Ba2Ca4HfO8 (I4/mmm)

Ba2Ca4HfO8 was built from Ba6HfO8 (Fm-3m) by replacing 66.7% of the Ba by Ca in an ordered pattern.

Method
The geometry is from HSE06 (our DFT code, 420 eV cutoff) under symmetry constraints. Values from r2SCAN (our DFT code) and the hybrid revPBE0+SOC (our DFT code) follow a separate relaxation.

Computing times, on virtual CPUs of a shared AMD EPYC server
Method | k-points | One run
HSE06 (our DFT code) | 4×4×4 | 1.9 min on 2 CPUs
r2SCAN (our DFT code) | 4×4×4 | 51 s on 1 CPU
r2SCAN+rVV10 (our DFT code) | 4×4×4 | 26 s on 4 CPUs
HLE17 (VASP) | 4×4×4 | not given
revPBE0+SOC (our DFT code) | 3×3×3 | 3.3 min on 6 CPUs
HSE06+BSE (VASP) | 4×4×4 | not given
One run is the wall time to compute the 15-atom cell from scratch, at fixed geometry with those k-points, plus any analysis of its bands, orbitals and charges, which differs between methods. Semilocal runs correct the energies, forces and stresses of revPBE0+SOC (our DFT code) for a coarse k-mesh, and a single run's time leaves them out. The time of a method with +BSE in its name includes its semilocal bands and screening, but not the run whose gap it borrows.

A machine-learned potential finds that this structure, once disturbed, distorts and gains at least 11 meV per atom. revPBE0 is a global hybrid on revPBE. revPBE0 typically makes a semiconductor's gap 0.6 eV too wide.

Structure
The crystal is tetragonal (I4/mmm). Its primitive cell in extended XYZ format, in Å:
15
Lattice="0 5.0567 5.0149 5.0149 0 5.0149 5.0149 5.0567 0" pbc="T T T"
O 2.507 2.528 2.507
O 7.522 7.585 7.522
O 2.088 5.057 5.015
O 7.941 5.057 5.015
O 5.015 2.182 5.015
O 5.015 7.932 5.015
O 5.015 5.057 2.088
O 5.015 5.057 7.941
Ca 0 2.528 2.507
Ca 5.015 2.528 2.507
Ca 2.507 2.528 5.015
Ca 2.507 2.528 0
Ba 2.507 5.057 2.507
Ba 2.507 0 2.507
Hf 0 0 0

Ba has 6 O at 2.53 to 2.54 Å; Ca has 6 O at 2.51 to 2.56 Å; Hf has 6 O at 2.09 to 2.18 Å.

Properties
Property | HSE06 | r2SCAN | revPBE0+SOC
Band gap (eV) | 4.40 | 3.40 | 5.16
Formation energy (eV/atom) | −2.901 | −3.084 | n/a
Volume per atom (Å³) | 16.96 | 16.99 | 17.24
Bulk modulus (GPa) | n/a | n/a | 90
Harmonic-mean electron mass (m_e) | n/a | 0.618 | n/a
Shear modulus (GPa) | n/a | n/a | 46

In HSE06 the gap is direct. HLE17 in the program VASP disagrees on the harmonic-mean electron mass, giving 0.847 m_e. Excitons were added by the Bethe-Salpeter equation (HSE06+BSE, in VASP), on PBEsol bands moved rigidly to the gap of HSE06. The equation's k-mesh and limited bands can put its refractive index 5% off, or 10% near the absorption edge. HSE06's gap is often 1 to 3 eV too narrow in a wide-gap crystal, and about 1 eV in a thin film, which puts the excitons too low by as much, and an index up to 15% too high. In HSE06+BSE, the mean refractive index at 589 nm is 1.99.

Stability
At 0 K, HSE06 finds it unstable, with imaginary vibration at the zone centre (down to 85i cm⁻¹).